Relaxed structures: ZrAl17B36

A second Zr atom was put on Al sites at different distances from the first, in Zr-doped AlB2. All runs used one cell of 54 atoms, in which the atoms and the lattice relaxed.

ZrAl17B36 (R-3m), relaxed in r2SCAN:
{"group": "R-3m", "cell": {"a": 8.985, "c": 19.932}, "sites": [["Al", "3b", 0, 0, 0.5], ["Al", "6c", 0, 0, 0.171], ["Al", "6c", 0, 0, 0.3354], ["Al", "18f", 0, 0.3299, 0], ["Al", "18g", 0, 0.3338, 0.5], ["B", "18h", 0.1097, 0.5549, 0.5783], ["B", "18h", 0.1098, 0.5549, 0.7546], ["B", "18h", 0.1103, 0.2206, 0.5815], ["B", "18h", 0.1104, 0.2208, 0.7489], ["B", "18h", 0.1109, 0.5555, 0.0846], ["B", "18h", 0.1109, 0.5555, 0.9184], ["Zr", "3a", 0, 0, 0]]}

ZrAl17B36 (R-3m), relaxed in PBEsol:
{"group": "R-3m", "cell": {"a": 8.99, "c": 19.892}, "sites": [["Al", "3b", 0, 0, 0.5], ["Al", "6c", 0, 0, 0.1707], ["Al", "6c", 0, 0, 0.3353], ["Al", "18f", 0, 0.3298, 0], ["Al", "18g", 0, 0.3337, 0.5], ["B", "18h", 0.1099, 0.555, 0.5787], ["B", "18h", 0.1099, 0.555, 0.7542], ["B", "18h", 0.1103, 0.2206, 0.5817], ["B", "18h", 0.1104, 0.2208, 0.7488], ["B", "18h", 0.1109, 0.5554, 0.0845], ["B", "18h", 0.1109, 0.5554, 0.9184], ["Zr", "3a", 0, 0, 0]]}

ZrAl8B18 (C2/m), close pair, relaxed in r2SCAN:
{"group": "C2/m", "cell": {"a": 14.405, "b": 9.028, "c": 8.442, "beta": 120.92}, "sites": [["Al", "2b", 0, 0.5, 0], ["Al", "2c", 0, 0, 0.5], ["Al", "4h", 0, 0.3335, 0.5], ["Al", "4i", 0.1643, 0, 0.3289], ["Al", "4i", 0.1676, 0.5, 0.8345], ["Al", "8j", 0.1644, 0.3329, 0.333], ["Al", "8j", 0.1696, 0.1661, 0.8302], ["B", "4i", 0.0254, 0.5, 0.3085], ["B", "4i", 0.0345, 0, 0.7985], ["B", "4i", 0.1364, 0.5, 0.5285], ["B", "4i", 0.1468, 0, 0.0219], ["B", "4i", 0.1947, 0.5, 0.144], ["B", "4i", 0.195, 0, 0.6341], ["B", "8j", 0.0226, 0.1683, 0.3116], ["B", "8j", 0.0334, 0.3352, 0.8013], ["B", "8j", 0.1377, 0.1669, 0.5285], ["B", "8j", 0.1432, 0.3352, 0.0271], ["B", "8j", 0.1931, 0.3336, 0.636], ["B", "8j", 0.1986, 0.1679, 0.1394], ["Zr", "4g", 0, 0.1663, 0]]}

ZrAl8B18 (C2/m), close pair, relaxed in PBEsol:
{"group": "C2/m", "cell": {"a": 14.351, "b": 9.035, "c": 8.426, "beta": 120.72}, "sites": [["Al", "2b", 0, 0.5, 0], ["Al", "2c", 0, 0, 0.5], ["Al", "4h", 0, 0.3336, 0.5], ["Al", "4i", 0.1641, 0, 0.3284], ["Al", "4i", 0.1674, 0.5, 0.8342], ["Al", "8j", 0.1644, 0.3328, 0.3325], ["Al", "8j", 0.1694, 0.1661, 0.8306], ["B", "4i", 0.0258, 0.5, 0.3083], ["B", "4i", 0.0336, 0, 0.799], ["B", "4i", 0.1367, 0.5, 0.5286], ["B", "4i", 0.146, 0, 0.0221], ["B", "4i", 0.1942, 0.5, 0.1433], ["B", "4i", 0.1954, 0, 0.6349], ["B", "8j", 0.0233, 0.1682, 0.3114], ["B", "8j", 0.0327, 0.3348, 0.8016], ["B", "8j", 0.1381, 0.1668, 0.529], ["B", "8j", 0.1425, 0.3349, 0.027], ["B", "8j", 0.1933, 0.3337, 0.6362], ["B", "8j", 0.1981, 0.1678, 0.1392], ["Zr", "4g", 0, 0.1659, 0]]}

ZrAl8B18 (C2/c), middle pair, relaxed in r2SCAN:
{"group": "C2/c", "cell": {"a": 14.307, "b": 9.007, "c": 8.581, "beta": 121.33}, "sites": [["Al", "4e", 0, 0.0843, 0.75], ["Al", "4e", 0, 0.2546, 0.25], ["Al", "8f", 0.1651, 0.2511, 0.0819], ["Al", "8f", 0.1652, 0.0836, 0.5849], ["Al", "8f", 0.1688, 0.4182, 0.5764], ["B", "8f", 0.0279, 0.4151, 0.056], ["B", "8f", 0.0282, 0.0822, 0.0567], ["B", "8f", 0.0303, 0.2475, 0.5539], ["B", "8f", 0.1364, 0.084, 0.2796], ["B", "8f", 0.1437, 0.2479, 0.776], ["B", "8f", 0.1445, 0.4159, 0.2752], ["B", "8f", 0.1916, 0.0813, 0.8901], ["B", "8f", 0.1954, 0.2491, 0.3889], ["B", "8f", 0.2008, 0.4162, 0.8855], ["Zr", "4e", 0, 0.4161, 0.75]]}

ZrAl8B18 (C2/c), middle pair, relaxed in PBEsol:
{"group": "C2/c", "cell": {"a": 14.268, "b": 9.01, "c": 8.554, "beta": 121.12}, "sites": [["Al", "4e", 0, 0.0849, 0.75], ["Al", "4e", 0, 0.2544, 0.25], ["Al", "8f", 0.165, 0.2512, 0.0814], ["Al", "8f", 0.1653, 0.0836, 0.5847], ["Al", "8f", 0.1684, 0.4184, 0.5768], ["B", "8f", 0.0279, 0.4153, 0.0559], ["B", "8f", 0.0283, 0.0822, 0.0567], ["B", "8f", 0.03, 0.2477, 0.5542], ["B", "8f", 0.1365, 0.0838, 0.2796], ["B", "8f", 0.1432, 0.2482, 0.7762], ["B", "8f", 0.1442, 0.4158, 0.2754], ["B", "8f", 0.1918, 0.0815, 0.89], ["B", "8f", 0.1954, 0.2489, 0.389], ["B", "8f", 0.2004, 0.4163, 0.8856], ["Zr", "4e", 0, 0.4164, 0.75]]}

ZrAl8B18 (R-3m), far pair, relaxed in r2SCAN:
{"group": "R-3m", "cell": {"a": 9.013, "c": 20.098}, "sites": [["Al", "3a", 0, 0, 0], ["Al", "3b", 0, 0, 0.5], ["Al", "6c", 0, 0, 0.3367], ["Al", "18f", 0, 0.3328, 0], ["Al", "18g", 0, 0.3364, 0.5], ["B", "18h", 0.1086, 0.5543, 0.7468], ["B", "18h", 0.1098, 0.5549, 0.9217], ["B", "18h", 0.1101, 0.5551, 0.5865], ["B", "18h", 0.1104, 0.2207, 0.5837], ["B", "18h", 0.1105, 0.221, 0.4167], ["B", "18h", 0.1108, 0.2216, 0.7444], ["Zr", "6c", 0, 0, 0.1667]]}

ZrAl8B18 (R-3m), far pair, relaxed in PBEsol:
{"group": "R-3m", "cell": {"a": 9.018, "c": 20.012}, "sites": [["Al", "3a", 0, 0, 0], ["Al", "3b", 0, 0, 0.5], ["Al", "6c", 0, 0, 0.3363], ["Al", "18f", 0, 0.333, 0], ["Al", "18g", 0, 0.3366, 0.5], ["B", "18h", 0.1087, 0.5544, 0.7471], ["B", "18h", 0.1098, 0.5549, 0.9211], ["B", "18h", 0.1102, 0.5551, 0.5862], ["B", "18h", 0.1104, 0.2208, 0.5838], ["B", "18h", 0.1105, 0.2211, 0.4167], ["B", "18h", 0.1108, 0.2215, 0.7449], ["Zr", "6c", 0, 0, 0.1665]]}
